Relaxed structures: Ni2AuIn

In Ni2AuIn, every Au atom was replaced by Cu, Pd, Ag or Sn. Each began in the structure of Ni2AuIn, and the atoms and the lattice relaxed within its symmetry.

Ni2AuIn (P4/mmm), relaxed in optB88-vdW (VASP):
{"group": "P4/mmm", "cell": {"a": 4.052, "c": 3.616}, "sites": [["Au", "1a", 0, 0, 0], ["In", "1c", 0.5, 0.5, 0], ["Ni", "2e", 0, 0.5, 0.5]]}

Ni2AuIn (P4/mmm), relaxed in SCAN (VASP):
{"group": "P4/mmm", "cell": {"a": 3.955, "c": 3.592}, "sites": [["Au", "1a", 0, 0, 0], ["In", "1c", 0.5, 0.5, 0], ["Ni", "2e", 0, 0.5, 0.5]]}

Ni2AuIn (P4/mmm), relaxed in OFR2 (VASP):
{"group": "P4/mmm", "cell": {"a": 3.981, "c": 3.579}, "sites": [["Au", "1a", 0, 0, 0], ["In", "1c", 0.5, 0.5, 0], ["Ni", "2e", 0, 0.5, 0.5]]}

Ni2AuIn (P4/mmm), relaxed in HSE12s (our DFT code):
{"group": "P4/mmm", "cell": {"a": 4.011, "c": 3.556}, "sites": [["Au", "1a", 0, 0, 0], ["In", "1c", 0.5, 0.5, 0], ["Ni", "2e", 0, 0.5, 0.5]]}

Ni2CuIn (P4/mmm), relaxed in HSE12s (our DFT code):
{"group": "P4/mmm", "cell": {"a": 3.903, "c": 3.424}, "sites": [["Cu", "1a", 0, 0, 0], ["In", "1c", 0.5, 0.5, 0], ["Ni", "2e", 0, 0.5, 0.5]]}

Ni2CuIn (P4/mmm), relaxed in HSE06 (our DFT code):
{"group": "P4/mmm", "cell": {"a": 3.868, "c": 3.494}, "sites": [["Cu", "1a", 0, 0, 0], ["In", "1c", 0.5, 0.5, 0], ["Ni", "2e", 0, 0.5, 0.5]]}

Ni2PdIn (P4/mmm), spin-polarized, relaxed in SCAN (VASP):
{"group": "P4/mmm", "cell": {"a": 3.818, "c": 3.762}, "sites": [["In", "1c", 0.5, 0.5, 0], ["Ni", "2e", 0, 0.5, 0.5], ["Pd", "1a", 0, 0, 0]]}

Ni2PdIn (P4/mmm), spin-polarized, relaxed in OFR2 (VASP):
{"group": "P4/mmm", "cell": {"a": 3.826, "c": 3.727}, "sites": [["In", "1c", 0.5, 0.5, 0], ["Ni", "2e", 0, 0.5, 0.5], ["Pd", "1a", 0, 0, 0]]}

Ni2PdIn (P4/mmm), spin-polarized, relaxed in HSE12s (our DFT code) (doubtful):
{"group": "P4/mmm", "cell": {"a": 3.86, "c": 4.075}, "sites": [["In", "1c", 0.5, 0.5, 0], ["Ni", "2e", 0, 0.5, 0.5], ["Pd", "1a", 0, 0, 0]]}

Ni2PdIn (P4/mmm), spin-polarized, relaxed in HSE06 (our DFT code) (doubtful):
{"group": "P4/mmm", "cell": {"a": 3.8, "c": 4.073}, "sites": [["In", "1c", 0.5, 0.5, 0], ["Ni", "2e", 0, 0.5, 0.5], ["Pd", "1a", 0, 0, 0]]}

Ni2AgIn (P4/mmm), unstable to distortion according to a learned potential, relaxed in r2SCAN (our DFT code):
{"group": "P4/mmm", "cell": {"a": 4.028, "c": 3.525}, "sites": [["Ag", "1a", 0, 0, 0], ["In", "1c", 0.5, 0.5, 0], ["Ni", "2e", 0, 0.5, 0.5]]}

Ni2AgIn (P4/mmm), unstable to distortion according to a learned potential, relaxed in PBEsol (our DFT code):
{"group": "P4/mmm", "cell": {"a": 3.99, "c": 3.533}, "sites": [["Ag", "1a", 0, 0, 0], ["In", "1c", 0.5, 0.5, 0], ["Ni", "2e", 0, 0.5, 0.5]]}

Ni2AgIn (P4/mmm), unstable to distortion according to a learned potential, relaxed in SCAN (VASP):
{"group": "P4/mmm", "cell": {"a": 4.018, "c": 3.507}, "sites": [["Ag", "1a", 0, 0, 0], ["In", "1c", 0.5, 0.5, 0], ["Ni", "2e", 0, 0.5, 0.5]]}

Ni2AgIn (P4/mmm), unstable to distortion according to a learned potential, relaxed in OFR2 (VASP):
{"group": "P4/mmm", "cell": {"a": 3.992, "c": 3.536}, "sites": [["Ag", "1a", 0, 0, 0], ["In", "1c", 0.5, 0.5, 0], ["Ni", "2e", 0, 0.5, 0.5]]}

Ni2AgIn (P4/mmm), unstable to distortion according to a learned potential, relaxed in HSE12s (our DFT code):
{"group": "P4/mmm", "cell": {"a": 4.097, "c": 3.426}, "sites": [["Ag", "1a", 0, 0, 0], ["In", "1c", 0.5, 0.5, 0], ["Ni", "2e", 0, 0.5, 0.5]]}

Ni2AgIn (P4/mmm), unstable to distortion according to a learned potential, relaxed in HSE06 (our DFT code):
{"group": "P4/mmm", "cell": {"a": 4.074, "c": 3.474}, "sites": [["Ag", "1a", 0, 0, 0], ["In", "1c", 0.5, 0.5, 0], ["Ni", "2e", 0, 0.5, 0.5]]}

Ni2SnIn (P4/mmm), relaxed in optB88-vdW (VASP):
{"group": "P4/mmm", "cell": {"a": 4.477, "c": 3.181}, "sites": [["In", "1c", 0.5, 0.5, 0], ["Ni", "2e", 0, 0.5, 0.5], ["Sn", "1a", 0, 0, 0]]}

Ni2SnIn (P4/mmm), relaxed in SCAN (VASP):
{"group": "P4/mmm", "cell": {"a": 4.401, "c": 3.11}, "sites": [["In", "1c", 0.5, 0.5, 0], ["Ni", "2e", 0, 0.5, 0.5], ["Sn", "1a", 0, 0, 0]]}

Ni2SnIn (P4/mmm), relaxed in OFR2 (VASP):
{"group": "P4/mmm", "cell": {"a": 4.405, "c": 3.122}, "sites": [["In", "1c", 0.5, 0.5, 0], ["Ni", "2e", 0, 0.5, 0.5], ["Sn", "1a", 0, 0, 0]]}

Ni2SnIn (P4/mmm), relaxed in HSE12s (our DFT code):
{"group": "P4/mmm", "cell": {"a": 4.406, "c": 3.105}, "sites": [["In", "1c", 0.5, 0.5, 0], ["Ni", "2e", 0, 0.5, 0.5], ["Sn", "1a", 0, 0, 0]]}

Ni2SnIn (P4/mmm), relaxed in HSE06 (our DFT code):
{"group": "P4/mmm", "cell": {"a": 4.417, "c": 3.114}, "sites": [["In", "1c", 0.5, 0.5, 0], ["Ni", "2e", 0, 0.5, 0.5], ["Sn", "1a", 0, 0, 0]]}

Ni2PdIn (P4/mmm), held on the lattice of Ni2AuIn, spin-polarized, relaxed in r2SCAN (our DFT code):
{"group": "P4/mmm", "cell": {"a": 4.004, "c": 3.584}, "sites": [["In", "1c", 0.5, 0.5, 0], ["Ni", "2e", 0, 0.5, 0.5], ["Pd", "1a", 0, 0, 0]]}

Ni2PdIn (P4/mmm), held on the lattice of Ni2AuIn, spin-polarized, relaxed in PBEsol (our DFT code):
{"group": "P4/mmm", "cell": {"a": 3.984, "c": 3.565}, "sites": [["In", "1c", 0.5, 0.5, 0], ["Ni", "2e", 0, 0.5, 0.5], ["Pd", "1a", 0, 0, 0]]}

Ni2PdIn (P4/mmm), held on the lattice of Ni2AuIn, spin-polarized, relaxed in SCAN (VASP):
{"group": "P4/mmm", "cell": {"a": 3.955, "c": 3.592}, "sites": [["In", "1c", 0.5, 0.5, 0], ["Ni", "2e", 0, 0.5, 0.5], ["Pd", "1a", 0, 0, 0]]}

Ni2PdIn (P4/mmm), held on the lattice of Ni2AuIn, spin-polarized, relaxed in OFR2 (VASP):
{"group": "P4/mmm", "cell": {"a": 3.981, "c": 3.579}, "sites": [["In", "1c", 0.5, 0.5, 0], ["Ni", "2e", 0, 0.5, 0.5], ["Pd", "1a", 0, 0, 0]]}

Ni2PdIn (P4/mmm), held on the lattice of Ni2AuIn, spin-polarized, relaxed in HSE12s (our DFT code) (doubtful):
{"group": "P4/mmm", "cell": {"a": 4.01, "c": 3.557}, "sites": [["In", "1c", 0.5, 0.5, 0], ["Ni", "2e", 0, 0.5, 0.5], ["Pd", "1a", 0, 0, 0]]}

Ni2PdIn (P4/mmm), held on the lattice of Ni2AuIn, spin-polarized, relaxed in HSE06 (our DFT code) (doubtful):
{"group": "P4/mmm", "cell": {"a": 4.007, "c": 3.583}, "sites": [["In", "1c", 0.5, 0.5, 0], ["Ni", "2e", 0, 0.5, 0.5], ["Pd", "1a", 0, 0, 0]]}
